Relaxed structures: CaAg

One point defect at a time was put into CaAg: Ca vacancy; Ag vacancy. The perfect cell has 24 atoms. Its lattice was held, and the atoms relaxed.

CaAg (Cmcm), relaxed in PBEsol (SIESTA):
{"group": "Cmcm", "cell": {"a": 4.007, "b": 11.153, "c": 4.551}, "sites": [["Ag", "4c", 0, 0.4257, 0.75], ["Ca", "4c", 0, 0.1429, 0.75]]}

A neutral Ca vacancy in CaAg (Cmcm), 24-atom cell, relaxed in r2SCAN (VASP):
{"group": "Imm2", "cell": {"a": 9.235, "b": 12.344, "c": 11.317}, "sites": [["Ag", "2a", 0, 0, 0.4369], ["Ag", "2b", 0, 0.5, 0.9524], ["Ag", "4c", 0.2479, 0.5, 0.8008], ["Ag", "4d", 0, 0.171, 0.9465], ["Ag", "4d", 0, 0.3351, 0.4498], ["Ag", "8e", 0.2494, 0.1704, 0.8035], ["Ca", "2b", 0, 0.5, 0.2359], ["Ca", "4c", 0.2433, 0, 0.013], ["Ca", "4d", 0, 0.169, 0.2322], ["Ca", "4d", 0, 0.3368, 0.7331], ["Ca", "8e", 0.2457, 0.1651, 0.5192]]}

A neutral Ca vacancy in CaAg (Cmcm), 24-atom cell, relaxed in PBEsol (SIESTA):
{"group": "Imm2", "cell": {"a": 9.101, "b": 12.021, "c": 11.153}, "sites": [["Ag", "2a", 0, 0, 0.4435], ["Ag", "2b", 0, 0.5, 0.9504], ["Ag", "4c", 0.2494, 0.5, 0.8011], ["Ag", "4d", 0, 0.1673, 0.9481], ["Ag", "4d", 0, 0.3402, 0.449], ["Ag", "8e", 0.2459, 0.1609, 0.8007], ["Ca", "2b", 0, 0.5, 0.2303], ["Ca", "4c", 0.2443, 0, 0.0188], ["Ca", "4d", 0, 0.1716, 0.2339], ["Ca", "4d", 0, 0.3339, 0.7328], ["Ca", "8e", 0.2459, 0.1674, 0.5182]]}

A neutral Ag vacancy in CaAg (Cmcm), 24-atom cell, relaxed in r2SCAN (VASP):
{"group": "Imm2", "cell": {"a": 9.235, "b": 12.344, "c": 11.317}, "sites": [["Ag", "2b", 0, 0.5, 0.9486], ["Ag", "4c", 0.2471, 0.5, 0.8006], ["Ag", "4d", 0, 0.1675, 0.9499], ["Ag", "4d", 0, 0.3327, 0.4481], ["Ag", "8e", 0.2497, 0.3336, 0.3002], ["Ca", "2a", 0, 0, 0.7392], ["Ca", "2b", 0, 0.5, 0.2323], ["Ca", "4c", 0.2492, 0.5, 0.5166], ["Ca", "4d", 0, 0.163, 0.235], ["Ca", "4d", 0, 0.3319, 0.7335], ["Ca", "8e", 0.2498, 0.3329, 0.0154]]}

A neutral Ag vacancy in CaAg (Cmcm), 24-atom cell, relaxed in PBE (Quantum ESPRESSO):
{"group": "Imm2", "cell": {"a": 9.32, "b": 12.307, "c": 11.396}, "sites": [["Ag", "2b", 0, 0.5, 0.9501], ["Ag", "4c", 0.2491, 0.5, 0.7999], ["Ag", "4d", 0, 0.1681, 0.9516], ["Ag", "4d", 0, 0.3332, 0.4501], ["Ag", "8e", 0.2499, 0.3336, 0.2985], ["Ca", "2a", 0, 0, 0.7391], ["Ca", "2b", 0, 0.5, 0.2323], ["Ca", "4c", 0.2499, 0, 0.0167], ["Ca", "4d", 0, 0.1644, 0.2345], ["Ca", "4d", 0, 0.3323, 0.7339], ["Ca", "8e", 0.2493, 0.167, 0.5153]]}

A neutral Ag vacancy in CaAg (Cmcm), 24-atom cell, relaxed in PBEsol (SIESTA):
{"group": "Imm2", "cell": {"a": 9.101, "b": 12.021, "c": 11.153}, "sites": [["Ag", "2b", 0, 0.5, 0.949], ["Ag", "4c", 0.2485, 0, 0.3012], ["Ag", "4d", 0, 0.1718, 0.9506], ["Ag", "4d", 0, 0.3364, 0.4489], ["Ag", "8e", 0.2497, 0.1666, 0.7996], ["Ca", "2a", 0, 0, 0.7388], ["Ca", "2b", 0, 0.5, 0.2299], ["Ca", "4c", 0.2467, 0, 0.018], ["Ca", "4d", 0, 0.1658, 0.233], ["Ca", "4d", 0, 0.3338, 0.7324], ["Ca", "8e", 0.2459, 0.166, 0.5164]]}
